Computed properties of MgSc2Au2 (P4/mbm)

The starting structure is a calculated one from the Open Quantum Materials Database.

r2SCAN: meta-GGA DFT (our DFT code), gave the structure
HSE06: hybrid DFT (our DFT code), at the r2SCAN geometry
PBEsol: plane-wave DFT (our DFT code), relaxed for itself
PET-OMat-S: machine-learned potential, relaxed for itself

Computing times, on virtual CPUs of a shared AMD EPYC server
Method | k-points | One run
r2SCAN (our DFT code) | 5×5×10 | 56 s on 1 CPU
r2SCAN (VASP) | 5×5×10 | not given
PBEsol (our DFT code) | 5×5×10 | 36 s on 1 CPU
MS-B86bl (VASP) | 5×5×10 | not given
r2SCAN+D3(BJ) (our DFT code) | 5×5×10 | 39 s on 1 CPU
HSE06 (our DFT code) | 5×5×10 | 61 s on 8 CPUs
PET-OMat-S | n/a | under 1 s on 1 CPU
One run is the wall time to compute the 10-atom cell from scratch, at fixed geometry with those k-points, plus any analysis of its bands, orbitals and charges, which differs between methods.

HSE06 tends to make a metal's bands too wide and its moments too large, so a GGA is often nearer to measurement. The density of states is a broadened average over interpolated bands, and can be 20% or more from the value at the Fermi level itself.

Method | Formation energy (eV/atom) | Volume per atom (Å³) | Bulk modulus (GPa) | Density of states at E_F (states/eV per atom)
r2SCAN | −0.762 | 20.39 | n/a | 0.76
HSE06 | n/a | n/a | n/a | 0.54
PBEsol | −0.715 | 19.94 | 95 | 0.84
PET-OMat-S | −0.715 | 20.75 | 84 | n/a

It has no band gap in r2SCAN. It has none in HSE06 either.

At 0 K, PBEsol finds it unstable, with imaginary vibration at the zone centre (down to 47i cm⁻¹).

data_MgSc2Au2
_symmetry_space_group_name_H-M 'P4/mbm'
_symmetry_Int_Tables_number 127
_cell_length_a 7.633
_cell_length_b 7.633
_cell_length_c 3.499
_cell_angle_alpha 90
_cell_angle_beta 90
_cell_angle_gamma 90
loop_
_atom_site_label
_atom_site_fract_x
_atom_site_fract_y
_atom_site_fract_z
Mg1 0 0 0.5
Sc1 0.3393 0.1607 0
Au1 0.1374 0.3626 0.5